Relaxed structures: In3Ga2AlAs6

In In3Ga2AlAs6, every As atom was replaced by P or Sb. Each began in the structure of In3Ga2AlAs6, and the atoms and the lattice relaxed within its symmetry.

In3Ga2AlAs6 (C222), relaxed in PBEsol:
{"group": "C222", "cell": {"a": 5.864, "b": 17.574, "c": 5.896}, "sites": [["Al", "2b", 0, 0.5, 0], ["As", "4k", 0.25, 0.25, 0.7698], ["As", "8l", 0.2498, 0.0834, 0.2298], ["Ga", "4g", 0, 0.1669, 0], ["In", "2d", 0, 0, 0.5], ["In", "4h", 0, 0.3334, 0.5]]}

In3Ga2AlP6 (C222), held on the lattice of In3Ga2AlAs6, relaxed in PBEsol:
{"group": "C222", "cell": {"a": 5.864, "b": 17.574, "c": 5.896}, "sites": [["Al", "2b", 0, 0.5, 0], ["Ga", "4g", 0, 0.1668, 0], ["In", "2d", 0, 0, 0.5], ["In", "4h", 0, 0.3334, 0.5], ["P", "4k", 0.25, 0.25, 0.7696], ["P", "8l", 0.2499, 0.4167, 0.23]]}
